Relaxed structures: Rh2Ga2Ge

In Rh2Ga2Ge, one Ga atom in 12 was replaced by Al, Si or Pb. All runs used one cell of 30 atoms, in which the atoms and the lattice relaxed.

Rh2Ga2Ge (P-3m1), relaxed in PBEsol:
{"group": "P-3m1", "cell": {"a": 4.136, "c": 5.192}, "sites": [["Ga", "2d", "1/3", "2/3", 0.6321], ["Ge", "1a", 0, 0, 0], ["Rh", "2d", "1/3", "2/3", 0.1489]]}

Rh2Ga2Ge (P-3m1), relaxed in HSE06:
{"group": "P-3m1", "cell": {"a": 4.135, "c": 5.191}, "sites": [["Ga", "2d", "1/3", "2/3", 0.633], ["Ge", "1a", 0, 0, 0], ["Rh", "2d", "1/3", "2/3", 0.148]]}

Rh2Ga2Ge (P-3m1), relaxed in HISS:
{"group": "P-3m1", "cell": {"a": 4.113, "c": 5.167}, "sites": [["Ga", "2d", "1/3", "2/3", 0.6335], ["Ge", "1a", 0, 0, 0], ["Rh", "2d", "1/3", "2/3", 0.1484]]}

Al substituting for Ga in Rh2Ga2Ge (P-3m1), 1 in 12, relaxed in r2SCAN:
{"group": "P31m", "cell": {"a": 7.179, "c": 10.402}, "sites": [["Al", "1a", 0, 0, 0.3197], ["Ga", "1a", 0, 0, 0.8162], ["Ga", "2b", "1/3", "2/3", 0.3148], ["Ga", "2b", "1/3", "2/3", 0.8157], ["Ga", "3c", 0, 0.331, 0.1844], ["Ga", "3c", 0, 0.3334, 0.684], ["Ge", "3c", 0, 0.666, 0.0007], ["Ge", "3c", 0, 0.6682, 0.4984], ["Rh", "1a", 0, 0, 0.0799], ["Rh", "1a", 0, 0, 0.5752], ["Rh", "2b", "1/3", "2/3", 0.0732], ["Rh", "2b", "1/3", "2/3", 0.5738], ["Rh", "3c", 0, 0.3298, 0.9255], ["Rh", "3c", 0, 0.3329, 0.4249]]}

Al substituting for Ga in Rh2Ga2Ge (P-3m1), 1 in 12, relaxed in PBEsol:
{"group": "P31m", "cell": {"a": 7.161, "c": 10.381}, "sites": [["Al", "1a", 0, 0, 0.3192], ["Ga", "1a", 0, 0, 0.8166], ["Ga", "2b", "1/3", "2/3", 0.3154], ["Ga", "2b", "1/3", "2/3", 0.8157], ["Ga", "3c", 0, 0.3314, 0.1841], ["Ga", "3c", 0, 0.3334, 0.6838], ["Ge", "3c", 0, 0.6663, 0.0007], ["Ge", "3c", 0, 0.6678, 0.4986], ["Rh", "1a", 0, 0, 0.0784], ["Rh", "1a", 0, 0, 0.5751], ["Rh", "2b", "1/3", "2/3", 0.0741], ["Rh", "2b", "1/3", "2/3", 0.5729], ["Rh", "3c", 0, 0.3313, 0.9256], ["Rh", "3c", 0, 0.3321, 0.4253]]}

Al substituting for Ga in Rh2Ga2Ge (P-3m1), 1 in 12, relaxed in HSE06:
{"group": "P31m", "cell": {"a": 7.163, "c": 10.371}, "sites": [["Al", "1a", 0, 0, 0.3208], ["Ga", "1a", 0, 0, 0.8166], ["Ga", "2b", "1/3", "2/3", 0.3153], ["Ga", "2b", "1/3", "2/3", 0.8165], ["Ga", "3c", 0, 0.3316, 0.1837], ["Ga", "3c", 0, 0.3335, 0.6832], ["Ge", "3c", 0, 0.6653, 0.0008], ["Ge", "3c", 0, 0.668, 0.4986], ["Rh", "1a", 0, 0, 0.0817], ["Rh", "1a", 0, 0, 0.5743], ["Rh", "2b", "1/3", "2/3", 0.0712], ["Rh", "2b", "1/3", "2/3", 0.573], ["Rh", "3c", 0, 0.3266, 0.9263], ["Rh", "3c", 0, 0.3325, 0.4256]]}

Al substituting for Ga in Rh2Ga2Ge (P-3m1), 1 in 12, relaxed in HISS:
{"group": "P31m", "cell": {"a": 7.127, "c": 10.321}, "sites": [["Al", "1a", 0, 0, 0.3205], ["Ga", "1a", 0, 0, 0.8165], ["Ga", "2b", "1/3", "2/3", 0.3156], ["Ga", "2b", "1/3", "2/3", 0.8167], ["Ga", "3c", 0, 0.332, 0.1833], ["Ga", "3c", 0, 0.3335, 0.6831], ["Ge", "3c", 0, 0.6653, 0.0008], ["Ge", "3c", 0, 0.6681, 0.499], ["Rh", "1a", 0, 0, 0.0813], ["Rh", "1a", 0, 0, 0.5741], ["Rh", "2b", "1/3", "2/3", 0.0716], ["Rh", "2b", "1/3", "2/3", 0.5732], ["Rh", "3c", 0, 0.327, 0.926], ["Rh", "3c", 0, 0.3329, 0.4255]]}

Si substituting for Ga in Rh2Ga2Ge (P-3m1), 1 in 12, relaxed in r2SCAN:
{"group": "P31m", "cell": {"a": 7.175, "c": 10.407}, "sites": [["Ga", "1a", 0, 0, 0.8205], ["Ga", "2b", "1/3", "2/3", 0.3164], ["Ga", "2b", "1/3", "2/3", 0.8142], ["Ga", "3c", 0, 0.3334, 0.684], ["Ga", "3c", 0, 0.3347, 0.1831], ["Ge", "3c", 0, 0.6613, 0.5021], ["Ge", "3c", 0, 0.6674, 0.0002], ["Rh", "1a", 0, 0, 0.083], ["Rh", "1a", 0, 0, 0.5848], ["Rh", "2b", "1/3", "2/3", 0.0761], ["Rh", "2b", "1/3", "2/3", 0.5679], ["Rh", "3c", 0, 0.3097, 0.4206], ["Rh", "3c", 0, 0.3332, 0.9258], ["Si", "1a", 0, 0, 0.3151]]}

Si substituting for Ga in Rh2Ga2Ge (P-3m1), 1 in 12, relaxed in PBEsol:
{"group": "P31m", "cell": {"a": 7.168, "c": 10.345}, "sites": [["Ga", "1a", 0, 0, 0.8198], ["Ga", "2b", "1/3", "2/3", 0.3161], ["Ga", "2b", "1/3", "2/3", 0.8148], ["Ga", "3c", 0, 0.3332, 0.6836], ["Ga", "3c", 0, 0.3349, 0.1828], ["Ge", "3c", 0, 0.6616, 0.5016], ["Ge", "3c", 0, 0.6668, 0.0002], ["Rh", "1a", 0, 0, 0.0844], ["Rh", "1a", 0, 0, 0.5811], ["Rh", "2b", "1/3", "2/3", 0.074], ["Rh", "2b", "1/3", "2/3", 0.5689], ["Rh", "3c", 0, 0.3141, 0.4217], ["Rh", "3c", 0, 0.3307, 0.9266], ["Si", "1a", 0, 0, 0.318]]}

Si substituting for Ga in Rh2Ga2Ge (P-3m1), 1 in 12, relaxed in HSE06:
{"group": "P31m", "cell": {"a": 7.164, "c": 10.366}, "sites": [["Ga", "1a", 0, 0, 0.8235], ["Ga", "2b", "1/3", "2/3", 0.3168], ["Ga", "2b", "1/3", "2/3", 0.8145], ["Ga", "3c", 0, 0.3341, 0.6832], ["Ga", "3c", 0, 0.3342, 0.1827], ["Ge", "3c", 0, 0.6604, 0.5025], ["Ge", "3c", 0, 0.6671, 0.0003], ["Rh", "1a", 0, 0, 0.0807], ["Rh", "1a", 0, 0, 0.5896], ["Rh", "2b", "1/3", "2/3", 0.0753], ["Rh", "2b", "1/3", "2/3", 0.5645], ["Rh", "3c", 0, 0.3034, 0.4216], ["Rh", "3c", 0, 0.3337, 0.9265], ["Si", "1a", 0, 0, 0.3134]]}

Si substituting for Ga in Rh2Ga2Ge (P-3m1), 1 in 12, relaxed in HISS:
{"group": "P31m", "cell": {"a": 7.123, "c": 10.328}, "sites": [["Ga", "1a", 0, 0, 0.824], ["Ga", "2b", "1/3", "2/3", 0.3172], ["Ga", "2b", "1/3", "2/3", 0.8146], ["Ga", "3c", 0, 0.3342, 0.1825], ["Ga", "3c", 0, 0.3344, 0.683], ["Ge", "3c", 0, 0.6606, 0.5031], ["Ge", "3c", 0, 0.6672, 0.0003], ["Rh", "1a", 0, 0, 0.0793], ["Rh", "1a", 0, 0, 0.5913], ["Rh", "2b", "1/3", "2/3", 0.076], ["Rh", "2b", "1/3", "2/3", 0.5642], ["Rh", "3c", 0, 0.3022, 0.4213], ["Rh", "3c", 0, 0.3349, 0.9261], ["Si", "1a", 0, 0, 0.3126]]}

Pb substituting for Ga in Rh2Ga2Ge (P-3m1), 1 in 12, relaxed in r2SCAN:
{"group": "P31m", "cell": {"a": 7.236, "c": 10.538}, "sites": [["Ga", "1a", 0, 0, 0.8112], ["Ga", "2b", "1/3", "2/3", 0.3213], ["Ga", "2b", "1/3", "2/3", 0.8168], ["Ga", "3c", 0, 0.3355, 0.6855], ["Ga", "3c", 0, 0.3681, 0.1834], ["Ge", "3c", 0, 0.6681, 0.5085], ["Ge", "3c", 0, 0.6715, 0.9948], ["Pb", "1a", 0, 0, 0.3021], ["Rh", "1a", 0, 0, 0.0464], ["Rh", "1a", 0, 0, 0.5791], ["Rh", "2b", "1/3", "2/3", 0.0774], ["Rh", "2b", "1/3", "2/3", 0.5796], ["Rh", "3c", 0, 0.344, 0.4265], ["Rh", "3c", 0, 0.3482, 0.9249]]}

Pb substituting for Ga in Rh2Ga2Ge (P-3m1), 1 in 12, relaxed in PBEsol:
{"group": "P31m", "cell": {"a": 7.225, "c": 10.47}, "sites": [["Ga", "1a", 0, 0, 0.8119], ["Ga", "2b", "1/3", "2/3", 0.3209], ["Ga", "2b", "1/3", "2/3", 0.8171], ["Ga", "3c", 0, 0.3352, 0.685], ["Ga", "3c", 0, 0.3637, 0.1826], ["Ge", "3c", 0, 0.6681, 0.508], ["Ge", "3c", 0, 0.6708, 0.995], ["Pb", "1a", 0, 0, 0.3041], ["Rh", "1a", 0, 0, 0.049], ["Rh", "1a", 0, 0, 0.5782], ["Rh", "2b", "1/3", "2/3", 0.0758], ["Rh", "2b", "1/3", "2/3", 0.5784], ["Rh", "3c", 0, 0.3433, 0.428], ["Rh", "3c", 0, 0.3459, 0.9254]]}

Pb substituting for Ga in Rh2Ga2Ge (P-3m1), 1 in 12, relaxed in HSE06:
{"group": "P31m", "cell": {"a": 7.203, "c": 10.553}, "sites": [["Ga", "1a", 0, 0, 0.8112], ["Ga", "2b", "1/3", "2/3", 0.3222], ["Ga", "2b", "1/3", "2/3", 0.8174], ["Ga", "3c", 0, 0.3359, 0.6854], ["Ga", "3c", 0, 0.3675, 0.1825], ["Ge", "3c", 0, 0.6679, 0.5083], ["Ge", "3c", 0, 0.6724, 0.9947], ["Pb", "1a", 0, 0, 0.3021], ["Rh", "1a", 0, 0, 0.0449], ["Rh", "1a", 0, 0, 0.5786], ["Rh", "2b", "1/3", "2/3", 0.0783], ["Rh", "2b", "1/3", "2/3", 0.5795], ["Rh", "3c", 0, 0.3437, 0.4257], ["Rh", "3c", 0, 0.3503, 0.9261]]}
